Relaxed structures: Ba2MgCu3Sb4

Superlattices of Ba2MgCu3Sb4 and Ba2MgCu3P4 were built with (100) interfaces. Each has n planes of Sb and then n of P, and n was varied. Each stands free: its atoms and lattice relaxed, so the two kinds of layer share one in-plane lattice. The two pure crystals are given unstrained, in the same structure.

Ba2MgCu3Sb4 (P-4m2), relaxed in PBEsol (VASP):
{"group": "P-4m2", "cell": {"a": 4.683, "c": 11.0}, "sites": [["Ba", "2g", 0, 0.5, 0.2563], ["Cu", "1b", 0.5, 0.5, 0], ["Cu", "2g", 0, 0.5, 0.6209], ["Mg", "1a", 0, 0, 0], ["Sb", "1c", 0.5, 0.5, 0.5], ["Sb", "1d", 0, 0, 0.5], ["Sb", "2g", 0, 0.5, 0.8586]]}

Ba2MgCu3Sb4 (P-4m2), relaxed in r2SCAN (VASP):
{"group": "P-4m2", "cell": {"a": 4.738, "c": 11.14}, "sites": [["Ba", "2g", 0, 0.5, 0.2569], ["Cu", "1b", 0.5, 0.5, 0], ["Cu", "2g", 0, 0.5, 0.62], ["Mg", "1a", 0, 0, 0], ["Sb", "1c", 0.5, 0.5, 0.5], ["Sb", "1d", 0, 0, 0.5], ["Sb", "2g", 0, 0.5, 0.8598]]}

Ba2MgCu3Sb2P2 (Pmm2), 1 + 1 superlattice, unstable to distortion according to a learned potential, relaxed in r2SCAN (VASP):
{"group": "Pmm2", "cell": {"a": 4.45, "b": 4.633, "c": 10.736}, "sites": [["Ba", "1b", 0, 0.5, 0.7439], ["Ba", "1c", 0.5, 0, 0.2608], ["Cu", "1b", 0, 0.5, 0.3952], ["Cu", "1c", 0.5, 0, 0.631], ["Cu", "1d", 0.5, 0.5, 0.989], ["Mg", "1a", 0, 0, 0.9826], ["P", "1c", 0.5, 0, 0.8544], ["P", "1d", 0.5, 0.5, 0.5045], ["Sb", "1a", 0, 0, 0.5047], ["Sb", "1b", 0, 0.5, 0.1338]]}

Ba2MgCu3Sb2P2 (Pm), 2 + 2 superlattice, relaxed in r2SCAN (VASP) (doubtful: this method may have relaxed the cell to another structure than the given one):
{"group": "Pm", "cell": {"a": 9.096, "b": 4.546, "c": 10.885, "beta": 90.05}, "sites": [["Ba", "1a", 0.2647, 0, 0.2427], ["Ba", "1a", 0.7263, 0, 0.2714], ["Ba", "1b", 0.5137, 0.5, 0.7388], ["Ba", "1b", 0.9856, 0.5, 0.747], ["Cu", "1a", 0.2715, 0, 0.6195], ["Cu", "1a", 0.7326, 0, 0.6069], ["Cu", "1b", 0.3052, 0.5, 0.9907], ["Cu", "1b", 0.5204, 0.5, 0.4311], ["Cu", "1b", 0.7329, 0.5, 0.003], ["Cu", "1b", 0.9695, 0.5, 0.3801], ["Mg", "1a", 0.5236, 0, 0.9947], ["Mg", "1a", 0.9643, 0, 0.9932], ["P", "1a", 0.4966, 0, 0.5052], ["P", "1a", 0.7441, 0, 0.8468], ["P", "1b", 0.5118, 0.5, 0.1206], ["P", "1b", 0.758, 0.5, 0.5079], ["Sb", "1a", 0.2466, 0, 0.8635], ["Sb", "1a", 0.9999, 0, 0.5004], ["Sb", "1b", 0.2435, 0.5, 0.4965], ["Sb", "1b", 0.9893, 0.5, 0.1401]]}

Ba2MgCu3P4 (P-4m2), relaxed in r2SCAN (VASP):
{"group": "P-4m2", "cell": {"a": 4.345, "c": 10.194}, "sites": [["Ba", "2g", 0, 0.5, 0.26], ["Cu", "1b", 0.5, 0.5, 0], ["Cu", "2g", 0, 0.5, 0.6029], ["Mg", "1a", 0, 0, 0], ["P", "1c", 0.5, 0.5, 0.5], ["P", "1d", 0, 0, 0.5], ["P", "2g", 0, 0.5, 0.8626]]}
